Relaxed structures from a DFT study of interstitial Ru in As2Te3 (C2/m)

They can include metastable forms and reference structures, such as a clean host or a free molecule. Learned potentials proposed many of the starting structures, and made any amorphous part.

A periodic cell (20 As, 1 Ru and 30 Te atoms, charge +2), relaxed in HSE06:
51
Lattice="-0.8559 0 9.9521 7.3066 -10.0542 0.0239 7.3066 10.0542 0.0239" pbc="T T T"
Te 5.435 -6.042 0.335
Te 5.431 -2.009 0.338
Te 12.641 0.073 0.381
Te 5.345 1.938 0.369
Te 5.29 6.027 0.507
As 9.997 -3.992 1.128
As 2.973 -2.097 1.345
As 2.689 1.794 1.447
As 10.293 4.123 1.386
As 9.987 0.224 1.457
Te 7.517 -8.062 2.816
Te 7.505 0.01 2.814
Te 7.549 4.287 2.838
Te 7.548 7.769 2.844
Te 7.583 -4.037 2.979
Ru 5.46 6.02 3.245
Te 3.919 -4.025 3.317
Te 11.176 -1.944 3.299
Te 3.891 3.916 3.314
Te 3.488 -0.016 3.441
Te 10.789 2.012 3.464
As 0.996 -0.034 4.244
As 8.293 2.036 4.262
As 8.851 6.026 4.387
As 8.84 -5.847 4.467
As 8.836 -2.222 4.463
As 5.142 2.045 5.645
As 5.198 6.033 5.607
As 5.329 -6.034 5.719
As 5.353 -2.009 5.733
As 12.462 -0.014 5.672
Te 9.903 -4.023 6.338
Te 2.883 -2.013 6.555
Te 10.175 4.015 6.581
Te 10.027 -0.019 6.691
Te 2.719 2.024 6.684
Te 6.226 4.03 7.054
Te 6.223 8.04 7.052
Te 6.215 -8.08 7.189
Te 6.337 -4.033 7.195
Te 6.221 0.037 7.2
As 3.63 -4.013 8.449
As 3.656 -0.033 8.581
As 10.946 2.056 8.606
As 10.822 -1.737 8.67
As 3.521 3.758 8.674
Te 8.316 -6.103 9.594
Te 8.305 -1.941 9.568
Te 1.075 -0.109 9.606
Te 8.375 2.124 9.627
Te 8.47 6.03 9.596

A periodic cell (20 As, 1 Ru and 30 Te atoms, charge +1, net moment 1 μB), relaxed in HSE06:
51
Lattice="-0.8559 0 9.9521 7.3066 -10.0542 0.0239 7.3066 10.0542 0.0239" pbc="T T T"
Te 5.419 -6.05 0.319
Te 5.433 -2.033 0.35
Te 12.755 0.04 0.333
Te 5.366 2.007 0.352
Te 5.234 6.062 0.486
As 10.013 -3.927 1.179
As 2.936 -2.098 1.421
As 10.279 0.185 1.442
As 10.234 4.039 1.374
As 2.869 1.872 1.512
Te 7.534 0.018 2.646
Te 7.5 3.993 2.67
Te 7.559 8.053 2.712
Te 7.61 -8.001 2.869
Te 7.089 -3.982 2.872
Te 3.705 0.011 3.365
Te 10.961 1.977 3.41
Te 3.605 -4.053 3.463
Te 11.522 -1.992 3.505
Te 3.897 3.94 3.541
Ru 9.677 -3.846 3.582
As 1.238 -0.01 4.245
As 8.46 1.999 4.17
As 8.408 6.002 4.198
As 8.032 -2.063 4.263
As 8.777 -6.05 4.472
As 12.46 -0.237 5.626
As 5.309 5.99 5.72
As 5.438 -6.044 5.795
As 5.295 -1.986 5.809
As 5.077 2.079 5.848
Te 10.055 -3.932 6.285
Te 2.808 -2.004 6.639
Te 10.245 3.994 6.562
Te 10.068 -0.042 6.675
Te 2.633 1.986 6.809
Te 6.218 7.999 7.215
Te 6.286 -8.068 7.262
Te 6.346 -3.98 7.252
Te 6.204 0.033 7.29
Te 6.149 4.001 7.334
As 10.984 2.049 8.464
As 3.703 -4.03 8.569
As 10.898 -1.841 8.621
As 3.532 -0.077 8.563
As 3.527 3.921 8.715
Te 8.328 -1.919 9.588
Te 8.471 6.009 9.646
Te 1.068 -0.052 9.697
Te 8.446 2.012 9.655
Te 8.286 -6.005 9.765

A periodic cell (20 As, 1 Ru and 30 Te atoms), relaxed in HSE06:
51
Lattice="-0.8559 0 9.9521 7.3066 -10.0542 0.0239 7.3066 10.0542 0.0239" pbc="T T T"
Te 5.423 -6.047 0.333
Te 5.496 -2.031 0.343
Te 12.782 0.036 0.325
Te 5.373 2.031 0.374
Te 5.152 6.063 0.547
As 9.923 -3.941 1.188
As 10.227 4.023 1.333
As 2.971 -2.096 1.456
As 10.303 0.198 1.469
As 2.888 1.872 1.519
Te 7.558 0.043 2.642
Te 7.488 4.013 2.673
Te 7.66 8.107 2.705
Te 7.616 -8.026 2.865
Te 6.995 -3.979 2.92
Te 11.538 -2.079 3.445
Te 3.777 0.04 3.355
Te 10.982 1.988 3.409
Te 3.618 -4.045 3.514
Ru 9.564 -3.861 3.586
Te 3.872 3.952 3.556
As 8.471 2.025 4.163
As 8.418 6.018 4.193
As 8.017 -2.05 4.266
As 1.317 0.018 4.267
As 8.73 -6.058 4.471
As 12.268 -0.415 5.414
As 5.247 5.938 5.688
As 5.522 -6.049 5.818
As 5.316 -1.974 5.812
As 5.047 2.084 5.864
Te 9.985 -3.928 6.291
Te 10.307 3.991 6.549
Te 2.826 -1.976 6.658
Te 10.017 -0.054 6.71
Te 2.606 2.003 6.839
Te 6.156 7.988 7.114
Te 6.342 -8.057 7.293
Te 6.39 -3.959 7.253
Te 6.229 0.052 7.295
Te 6.115 4.005 7.341
As 11.079 2.032 8.415
As 3.759 -4.022 8.597
As 10.887 -1.833 8.635
As 3.556 -0.09 8.574
As 3.508 3.925 8.743
Te 8.313 -1.896 9.582
Te 8.479 2.027 9.649
Te 8.494 6.036 9.643
Te 8.245 -6.023 9.741
Te 1.096 -0.073 9.711

A periodic cell (20 As, 1 Ru and 30 Te atoms, charge -1, net moment 1 μB), relaxed in HSE06:
51
Lattice="-0.8559 0 9.9521 7.3066 -10.0542 0.0239 7.3066 10.0542 0.0239" pbc="T T T"
Te 12.781 0.007 0.337
Te 5.368 2.057 0.334
Te 5.43 -6.05 0.355
Te 5.494 -2.01 0.373
Te 5.109 6.058 0.53
As 9.851 -3.988 1.197
As 10.208 3.997 1.295
As 2.982 -2.071 1.462
As 2.872 1.907 1.482
As 10.375 0.055 1.622
Te 7.486 3.995 2.613
Te 7.581 0.034 2.656
Te 7.635 8.127 2.673
Te 7.621 -8.011 2.858
Te 6.966 -3.959 2.929
Te 3.774 0.032 3.337
Te 11.443 -2.007 3.372
Te 10.988 2.029 3.439
Te 3.59 -4.032 3.523
Te 3.871 3.971 3.528
Ru 9.541 -3.847 3.594
As 8.388 6.02 4.136
As 1.325 0.02 4.241
As 8.47 2.043 4.154
As 8.003 -2.055 4.297
As 8.743 -6.053 4.477
As 12.273 -0.288 5.46
As 5.267 5.941 5.714
As 5.112 2.078 5.85
As 5.556 -6.063 5.862
As 5.336 -2 5.871
Te 10.007 -3.929 6.316
Te 10.339 4.011 6.572
Te 2.847 -1.991 6.671
Te 9.996 -0.019 6.712
Te 2.662 1.955 6.747
Te 6.181 8.041 7.066
Te 6.358 -8.146 7.25
Te 6.43 -3.971 7.334
Te 6.241 0.054 7.315
Te 6.183 4.034 7.305
As 10.995 1.998 8.448
As 3.766 -4.031 8.629
As 3.548 -0.071 8.559
As 10.869 -1.876 8.671
As 3.471 3.959 8.726
Te 8.322 -1.842 9.646
Te 8.489 2.012 9.638
Te 8.504 6.054 9.626
Te 8.205 -6.173 9.653
Te 1.091 -0.06 9.697

A periodic cell (20 As, 1 Ru and 30 Te atoms, charge -2), relaxed in HSE06:
51
Lattice="-0.8559 0 9.9521 7.3066 -10.0542 0.0239 7.3066 10.0542 0.0239" pbc="T T T"
Te 5.462 -2.004 0.193
Te 5.263 -6.073 0.252
Te 5.258 2.057 0.265
Te 12.454 -0.071 0.502
Te 5.15 6.092 0.482
As 2.664 1.964 1.212
As 9.981 4.092 1.245
As 2.995 -2 1.458
As 9.965 -4.129 1.593
As 9.983 0.104 1.61
Ru 9.324 -2.011 2.675
Te 7.514 -8.139 2.778
Te 7.379 -4.015 2.846
Te 7.55 4.118 2.827
Te 7.396 0.005 2.904
Te 7.815 8.043 2.85
Te 3.835 -4.095 3.209
Te 3.817 0.083 3.223
Te 10.928 1.983 3.338
Te 3.566 4.035 3.31
Te 11.805 -2.032 3.383
As 8.413 -6.019 4.244
As 1.438 0.061 4.267
As 8.48 1.997 4.285
As 8.783 5.976 4.329
As 8.634 -2.014 5.008
As 12.311 -0.155 5.447
As 5.002 6.14 5.452
As 5.458 -1.996 5.742
As 5.408 -6.148 5.826
As 5.481 2.132 5.865
Te 9.825 -3.991 6.365
Te 9.839 -0.053 6.36
Te 2.941 2.035 6.434
Te 2.927 -2 6.459
Te 10.183 4.014 6.468
Te 6.089 8.02 6.958
Te 6.311 -8.114 7.269
Te 6.273 -4.022 7.282
Te 6.305 0.007 7.312
Te 6.357 4.115 7.325
As 3.541 -3.975 8.46
As 3.539 -0.016 8.46
As 10.743 2.045 8.707
As 3.457 3.981 8.666
As 10.646 -2.023 8.877
Te 8.201 -6.267 9.395
Te 8.192 2.233 9.431
Te 1.043 -0.126 9.549
Te 8.343 6.159 9.591
Te 8.116 -2.014 9.849

A periodic cell (20 As, 1 Ru and 30 Te atoms, charge +4), relaxed in DD-RSH-CAM:
51
Lattice="-0.8559 0 9.9521 7.3066 -10.0542 0.0239 7.3066 10.0542 0.0239" pbc="T T T"
Te 5.259 -2.07 0.186
Te 5.255 -5.932 0.282
Te 5.336 1.843 0.255
Te 5.658 5.996 0.327
Te 12.878 0.071 0.366
As 2.745 -2.09 1.318
As 2.823 1.804 1.298
As 10.026 4.057 1.384
As 10.479 0.148 1.46
As 10.63 -4.093 1.57
Ru 9.466 -2.003 2.196
Te 7.43 -8.009 2.795
Te 7.456 3.983 2.822
Te 7.579 -3.818 2.946
Te 7.531 -0.227 2.925
Te 7.532 8.048 2.944
Te 3.641 -4.106 3.232
Te 3.603 0.139 3.212
Te 10.972 1.91 3.414
Te 3.698 4.089 3.398
Te 11.742 -1.949 3.592
As 8.496 -6.036 4.243
As 8.468 1.978 4.245
As 1.188 0.08 4.316
As 8.584 5.975 4.371
As 8.622 -1.98 4.585
As 5.216 6.207 5.543
As 5.014 -2.008 5.617
As 5.134 -6.138 5.721
As 12.498 0.011 5.727
As 5.251 2.011 5.775
Te 2.549 -2.012 6.441
Te 2.772 2.11 6.523
Te 10.158 -4.004 6.636
Te 9.965 3.887 6.565
Te 10.048 -0.038 6.689
Te 6.044 -4.02 7.113
Te 6.098 -0.122 7.208
Te 6.15 8.089 7.241
Te 6.152 -7.985 7.351
Te 6.122 3.966 7.37
As 10.854 -2.025 8.439
As 3.461 -4.086 8.458
As 3.513 -0.029 8.468
As 3.697 4.081 8.512
As 10.921 2 8.626
Te 8.027 -2.243 9.551
Te 0.947 -0.025 9.569
Te 8.223 5.969 9.627
Te 8.168 -5.105 9.65
Te 8.304 1.688 9.736

A periodic cell (20 As, 1 Ru and 30 Te atoms, charge +3, net moment 1 μB), relaxed in DD-RSH-CAM:
51
Lattice="-0.8559 0 9.9521 7.3066 -10.0542 0.0239 7.3066 10.0542 0.0239" pbc="T T T"
Te 5.41 -2.033 0.236
Te 5.453 2.096 0.308
Te 12.706 -0.145 0.441
Te 5.343 6.063 0.382
Te 5.569 -6.234 0.531
As 2.84 -2.014 0.982
As 10.113 -4.022 1.407
As 10.117 -0.105 1.392
As 2.9 2.118 1.379
As 10.295 3.688 1.501
Te 7.374 -4.045 2.677
Te 7.592 -8.126 2.792
Te 7.447 0.015 2.757
Te 7.541 4.01 2.939
Te 7.609 8.062 2.983
Te 3.594 4.054 3.348
Te 10.821 -2.027 3.439
Te 3.92 -0.048 3.431
Te 10.972 1.93 3.415
Te 3.863 -4.051 3.634
As 8.406 -6.028 4.203
As 8.329 -2.065 4.216
As 1.411 -0.025 4.416
As 8.489 1.97 4.361
As 8.593 6.029 4.392
As 4.976 1.687 5.278
As 4.893 -5.774 5.46
As 5.056 -2.111 5.646
As 5.06 6.114 5.593
As 12.92 -0.002 5.786
Te 10.375 0.012 6.53
Te 9.951 -4.031 6.646
Te 2.572 -1.854 6.594
Te 2.699 2.028 6.57
Te 9.877 3.99 6.742
Ru 8.341 6.118 6.812
Te 6.113 0 7.001
Te 6.322 4.258 6.963
Te 6.154 -4.08 7.107
Te 6.259 7.841 7.23
Te 6.342 -8.063 7.287
As 10.805 -2.108 8.549
As 3.628 0.227 8.467
As 11.142 1.761 8.62
As 3.73 4.146 8.551
As 3.862 -4.316 8.845
Te 8.432 5.929 9.494
Te 8.465 -6.05 9.572
Te 8.325 -2.015 9.569
Te 1.063 0.047 9.554
Te 8.451 1.949 9.661

A periodic cell (20 As, 1 Ru and 30 Te atoms, charge +2), relaxed in DD-RSH-CAM:
51
Lattice="-0.8559 0 9.9521 7.3066 -10.0542 0.0239 7.3066 10.0542 0.0239" pbc="T T T"
Te 5.447 -6.049 0.346
Te 5.441 -2.004 0.348
Te 12.65 0.058 0.376
Te 5.356 1.949 0.362
Te 5.303 6.033 0.513
As 9.974 -3.991 1.147
As 2.96 -2.084 1.362
As 9.991 0.196 1.435
As 2.693 1.82 1.423
As 10.281 4.106 1.397
Te 7.508 -8.047 2.819
Te 7.497 -0.003 2.815
Te 7.567 4.275 2.853
Te 7.559 7.781 2.862
Te 7.582 -4.036 2.951
Te 3.943 -4.024 3.326
Te 11.177 -1.955 3.302
Te 3.892 3.924 3.321
Ru 5.475 6.019 3.257
Te 3.519 -0.005 3.436
Te 10.818 2.005 3.455
As 1.02 -0.018 4.263
As 8.317 2.02 4.284
As 8.868 6.029 4.424
As 8.817 -5.863 4.462
As 8.813 -2.202 4.457
As 12.454 -0.018 5.64
As 5.131 2.046 5.615
As 5.181 6.033 5.619
As 5.325 -6.026 5.705
As 5.349 -2.012 5.722
Te 9.882 -4.024 6.344
Te 2.873 -2.015 6.559
Te 10.162 4.018 6.584
Te 10.017 -0.019 6.678
Te 2.706 2.023 6.671
Te 6.217 4.027 7.057
Te 6.215 8.039 7.057
Te 6.21 -8.086 7.183
Te 6.337 -4.031 7.207
Te 6.223 0.042 7.197
As 3.635 -4.015 8.482
As 3.659 -0.029 8.567
As 10.947 2.047 8.592
As 10.848 -1.779 8.658
As 3.542 3.799 8.665
Te 8.302 -6.095 9.585
Te 8.292 -1.945 9.557
Te 1.063 -0.112 9.599
Te 8.36 2.126 9.624
Te 8.454 6.03 9.607

A periodic cell (20 As, 1 Ru and 30 Te atoms, charge +1, net moment 1 μB), relaxed in DD-RSH-CAM:
51
Lattice="-0.8559 0 9.9521 7.3066 -10.0542 0.0239 7.3066 10.0542 0.0239" pbc="T T T"
Te 5.43 -6.054 0.329
Te 12.762 0.045 0.347
Te 5.45 -2.031 0.358
Te 5.373 2.005 0.358
Te 5.236 6.064 0.5
As 9.997 -3.929 1.18
As 2.928 -2.093 1.427
As 10.264 0.167 1.45
As 10.222 4.034 1.383
As 2.849 1.883 1.514
Te 7.519 0.012 2.65
Te 7.492 3.99 2.669
Te 7.56 8.058 2.71
Te 7.599 -7.994 2.878
Te 7.089 -4.001 2.857
Te 3.715 0.009 3.375
Te 10.964 1.984 3.421
Te 3.613 -4.053 3.471
Te 11.543 -2.001 3.487
Te 3.91 3.95 3.532
Ru 9.677 -3.841 3.589
As 8.456 2 4.187
As 8.399 6.002 4.21
As 8.029 -2.068 4.267
As 1.24 -0.006 4.268
As 8.773 -6.041 4.483
As 12.461 -0.23 5.61
As 5.306 5.999 5.709
As 5.456 -6.052 5.789
As 5.307 -1.986 5.795
As 5.072 2.09 5.827
Te 10.042 -3.932 6.3
Te 10.245 3.994 6.55
Te 2.807 -2.008 6.628
Te 10.058 -0.045 6.666
Te 2.617 1.991 6.794
Te 6.226 8.007 7.22
Te 6.302 -8.085 7.269
Te 6.358 -3.981 7.258
Te 6.21 0.041 7.288
Te 6.157 4.004 7.332
As 10.985 2.038 8.466
As 3.71 -4.035 8.561
As 10.919 -1.856 8.618
As 3.545 -0.071 8.563
As 3.542 3.934 8.702
Te 8.316 -1.906 9.579
Te 8.431 2.006 9.649
Te 8.455 6.008 9.636
Te 1.054 -0.051 9.688
Te 8.274 -6.016 9.753

A periodic cell (20 As, 1 Ru and 30 Te atoms), relaxed in DD-RSH-CAM:
51
Lattice="-0.8559 0 9.9521 7.3066 -10.0542 0.0239 7.3066 10.0542 0.0239" pbc="T T T"
Te 5.437 -6.062 0.336
Te 12.785 0.027 0.343
Te 5.507 -2.023 0.351
Te 5.389 2.03 0.367
Te 5.158 6.071 0.551
As 9.908 -3.939 1.187
As 10.223 4.021 1.345
As 2.962 -2.083 1.454
As 10.298 0.153 1.498
As 2.879 1.897 1.523
Te 7.54 0.02 2.647
Te 7.485 4.001 2.654
Te 7.641 8.115 2.702
Te 7.606 -8.017 2.876
Te 6.999 -4.005 2.901
Te 11.537 -2.065 3.445
Te 3.777 0.031 3.365
Te 10.968 1.997 3.426
Te 3.608 -4.045 3.505
Ru 9.575 -3.857 3.585
Te 3.878 3.959 3.555
As 8.452 2.017 4.185
As 8.395 6.019 4.194
As 8.018 -2.067 4.277
As 1.318 0.02 4.293
As 8.707 -6.043 4.466
As 12.311 -0.339 5.453
As 5.255 5.984 5.672
As 5.542 -6.067 5.821
As 5.353 -1.983 5.809
As 5.046 2.1 5.832
Te 9.992 -3.927 6.296
Te 10.316 3.987 6.542
Te 2.848 -1.997 6.636
Te 10.007 -0.043 6.69
Te 2.594 2.001 6.81
Te 6.177 8.013 7.139
Te 6.348 -8.109 7.287
Te 6.407 -3.977 7.28
Te 6.248 0.057 7.284
Te 6.115 4.021 7.327
As 11.038 2.014 8.446
As 3.757 -4.028 8.58
As 10.896 -1.855 8.618
As 3.573 -0.079 8.567
As 3.519 3.949 8.72
Te 8.287 -1.885 9.585
Te 8.483 6.034 9.631
Te 8.234 -6.036 9.744
Te 1.084 -0.059 9.699
Te 8.464 1.998 9.651

A periodic cell (20 As, 1 Ru and 30 Te atoms, charge -1, net moment 1 μB), relaxed in DD-RSH-CAM:
51
Lattice="-0.8559 0 9.9521 7.3066 -10.0542 0.0239 7.3066 10.0542 0.0239" pbc="T T T"
Te 12.784 0.009 0.35
Te 5.377 2.056 0.334
Te 5.44 -6.049 0.362
Te 5.502 -2.011 0.381
Te 5.127 6.056 0.542
As 9.849 -3.982 1.186
As 10.207 4.005 1.322
As 2.964 -2.066 1.458
As 2.87 1.926 1.499
As 10.352 0.055 1.608
Te 7.479 3.984 2.608
Te 7.552 0.015 2.658
Te 7.611 8.139 2.676
Te 7.611 -8 2.865
Te 6.962 -3.983 2.913
Te 11.46 -2.013 3.388
Te 3.772 0.022 3.352
Te 10.971 2.032 3.45
Te 3.577 -4.036 3.513
Te 3.866 3.97 3.53
Ru 9.545 -3.852 3.587
As 8.36 6.021 4.143
As 8.447 2.029 4.171
As 8.005 -2.07 4.296
As 1.316 0.027 4.267
As 8.713 -6.045 4.471
As 12.305 -0.256 5.475
As 5.276 5.977 5.7
As 5.11 2.086 5.825
As 5.588 -6.073 5.873
As 5.373 -2 5.864
Te 10.009 -3.926 6.319
Te 2.861 -2.004 6.649
Te 10.355 4.005 6.554
Te 9.997 -0.025 6.696
Te 2.648 1.962 6.736
Te 6.193 8.055 7.093
Te 6.375 -8.184 7.255
Te 6.256 0.065 7.306
Te 6.172 4.044 7.299
Te 6.448 -3.978 7.354
As 10.998 1.991 8.465
As 3.763 -4.032 8.607
As 10.892 -1.899 8.649
As 3.559 -0.062 8.563
As 3.492 3.976 8.693
Te 8.31 -1.843 9.63
Te 8.476 1.991 9.646
Te 8.488 6.043 9.621
Te 8.204 -6.156 9.655
Te 1.079 -0.046 9.695

A periodic cell (20 As, 1 Ru and 30 Te atoms, charge -2), relaxed in DD-RSH-CAM:
51
Lattice="-0.8559 0 9.9521 7.3066 -10.0542 0.0239 7.3066 10.0542 0.0239" pbc="T T T"
Te 5.473 -2.004 0.192
Te 5.272 -6.064 0.264
Te 5.267 2.048 0.276
Te 12.466 -0.072 0.507
Te 5.161 6.093 0.49
As 2.654 1.964 1.227
As 9.972 4.09 1.263
As 2.982 -2.001 1.459
As 9.958 -4.135 1.58
As 9.976 0.109 1.596
Ru 9.325 -2.011 2.663
Te 7.505 -8.141 2.785
Te 7.37 -4.005 2.835
Te 7.541 4.119 2.834
Te 7.39 -0.002 2.894
Te 7.811 8.043 2.857
Te 3.843 -4.104 3.211
Te 3.823 0.094 3.223
Te 10.941 1.982 3.343
Te 3.577 4.037 3.317
Te 11.806 -2.03 3.364
As 8.405 -6.009 4.258
As 1.443 0.06 4.293
As 8.475 1.988 4.301
As 8.79 5.976 4.354
As 8.614 -2.014 4.989
As 12.309 -0.135 5.451
As 5.001 6.125 5.452
As 5.477 -1.998 5.722
As 5.411 -6.168 5.822
As 5.488 2.149 5.861
Te 9.807 -3.996 6.374
Te 2.927 -2 6.436
Te 9.82 -0.048 6.371
Te 2.928 2.046 6.429
Te 10.165 4.003 6.466
Te 6.08 8.021 6.966
Te 6.326 -8.133 7.288
Te 6.279 -4.034 7.282
Te 6.31 0.016 7.313
Te 6.372 4.131 7.344
As 3.55 -3.98 8.455
As 3.548 -0.013 8.453
As 10.762 2.043 8.7
As 3.476 3.984 8.66
As 10.665 -2.024 8.844
Te 8.19 -6.255 9.385
Te 8.182 2.221 9.423
Te 1.025 -0.124 9.544
Te 8.326 6.157 9.588
Te 8.118 -2.015 9.833

A periodic cell (20 As and 30 Te atoms), relaxed in HSE06:
50
Lattice="-0.8559 0 9.9521 7.3066 -10.0542 0.0239 7.3066 10.0542 0.0239" pbc="T T T"
Te 5.384 -6.022 0.337
Te 12.696 0.022 0.31
Te 5.39 2.023 0.317
Te 5.399 6.033 0.289
Te 5.374 -2.004 0.352
As 10.232 -4.014 1.409
As 2.873 -1.975 1.412
As 10.194 0.041 1.401
As 2.906 2.041 1.378
As 10.208 4.069 1.444
Te 7.561 -8.018 2.784
Te 7.601 -4.009 2.822
Te 7.583 -0.001 2.84
Te 7.556 4.021 2.806
Te 7.535 8.061 2.77
Te 3.757 4.01 3.349
Te 3.684 -4.001 3.38
Te 11.091 -2.005 3.404
Te 3.688 -0.006 3.377
Te 11.057 2.035 3.391
As 1.234 0.026 4.216
As 8.54 6.052 4.248
As 8.623 -6.018 4.265
As 8.652 -2.005 4.28
As 8.617 2.016 4.277
As 5.143 -6.009 5.735
As 12.395 0.016 5.703
As 5.17 2.003 5.738
As 5.098 6.052 5.668
As 5.206 -2.002 5.764
Te 9.985 -4.037 6.64
Te 2.761 -2.005 6.634
Te 9.975 0.019 6.644
Te 2.73 1.992 6.611
Te 10.012 4.046 6.652
Te 6.143 8.053 7.112
Te 6.159 -8.039 7.155
Te 6.209 -4.026 7.219
Te 6.211 0.012 7.221
Te 6.169 4.038 7.159
As 3.572 4.029 8.525
As 3.558 -3.979 8.587
As 10.878 -1.972 8.598
As 3.583 0.006 8.586
As 10.866 2.068 8.575
Te 1.08 0.008 9.645
Te 8.4 -6.024 9.675
Te 8.388 -2.006 9.687
Te 8.382 2.027 9.701
Te 8.37 6.045 9.678

A periodic cell (20 As, 1 Ru and 30 Te atoms, charge +3, atomic moments summing to 0.7 μB), relaxed in r2SCAN+rVV10:
51
Lattice="-0.8559 0 9.9521 7.3066 -10.0542 0.0239 7.3066 10.0542 0.0239" pbc="T T T"
Te 5.422 -2.046 0.23
Te 5.454 2.103 0.325
Te 5.358 6.075 0.414
Te 12.712 -0.155 0.461
Te 5.583 -6.251 0.551
As 2.863 -1.999 0.978
As 10.11 -4 1.431
As 10.098 -0.103 1.385
As 2.886 2.131 1.368
As 10.288 3.669 1.489
Te 7.351 -4.031 2.676
Te 7.553 -8.132 2.794
Te 7.418 0.004 2.758
Te 7.509 4.007 2.938
Te 7.57 8.069 2.965
Te 3.931 -0.057 3.424
Te 10.964 1.912 3.414
Te 3.573 4.048 3.356
Te 10.808 -2.023 3.461
Te 3.874 -4.035 3.614
As 8.368 -6.031 4.194
As 8.302 -2.057 4.228
As 1.386 -0.045 4.399
As 8.464 1.972 4.356
As 8.575 6.039 4.386
As 4.997 1.687 5.247
As 4.876 -5.759 5.406
As 5.055 6.106 5.598
As 5.079 -2.096 5.661
As 12.983 -0.003 5.802
Te 10.41 0.007 6.525
Te 2.566 -1.842 6.605
Te 2.734 2.049 6.561
Te 9.949 -4.036 6.653
Te 9.89 3.975 6.729
Ru 8.352 6.115 6.815
Te 6.141 0.019 6.997
Te 6.311 4.243 6.979
Te 6.151 -4.1 7.097
Te 6.275 7.825 7.242
Te 6.386 -8.076 7.314
As 3.623 0.26 8.448
As 10.806 -2.105 8.553
As 11.191 1.746 8.613
As 3.744 4.17 8.567
As 3.877 -4.341 8.861
Te 1.052 0.037 9.525
Te 8.434 5.937 9.524
Te 8.452 -6.03 9.581
Te 8.316 -2.016 9.556
Te 8.447 1.934 9.633

A periodic cell (20 As, 1 Ru and 30 Te atoms, charge -1, atomic moments summing to 0.6 μB), relaxed in r2SCAN+rVV10:
51
Lattice="-0.8559 0 9.9521 7.3066 -10.0542 0.0239 7.3066 10.0542 0.0239" pbc="T T T"
Te 12.803 0.023 0.349
Te 5.439 -6.056 0.365
Te 5.525 -2.007 0.382
Te 5.378 2.046 0.351
Te 5.151 6.054 0.538
As 9.854 -3.994 1.196
As 10.193 3.995 1.288
As 2.984 -2.072 1.46
As 2.844 1.905 1.481
As 10.356 0.056 1.613
Te 7.482 3.998 2.624
Te 7.553 0.053 2.667
Te 7.631 8.122 2.68
Te 7.596 -8.011 2.877
Te 6.933 -3.974 2.91
Te 3.772 0.023 3.348
Te 11.465 -2.007 3.363
Te 10.98 2.044 3.443
Te 3.575 -4.037 3.528
Te 3.89 3.967 3.522
Ru 9.531 -3.835 3.595
As 8.448 2.051 4.209
As 8.363 6.022 4.18
As 7.97 -2.055 4.301
As 1.312 0.017 4.282
As 8.748 -6.055 4.499
As 12.287 -0.269 5.443
As 5.281 5.942 5.72
As 5.13 2.094 5.813
As 5.573 -6.076 5.855
As 5.341 -1.995 5.851
Te 9.992 -3.929 6.347
Te 10.332 4.016 6.569
Te 2.833 -2.001 6.658
Te 9.986 -0.032 6.683
Te 2.66 1.959 6.735
Te 6.209 8.062 7.071
Te 6.381 -8.172 7.235
Te 6.444 -3.976 7.332
Te 6.258 0.065 7.297
Te 6.22 4.032 7.305
As 11 1.996 8.445
As 3.775 -4.029 8.623
As 3.563 -0.076 8.56
As 10.9 -1.881 8.669
As 3.498 3.961 8.717
Te 8.192 -6.161 9.623
Te 8.308 -1.848 9.629
Te 8.461 2.006 9.625
Te 8.473 6.054 9.613
Te 1.072 -0.069 9.683
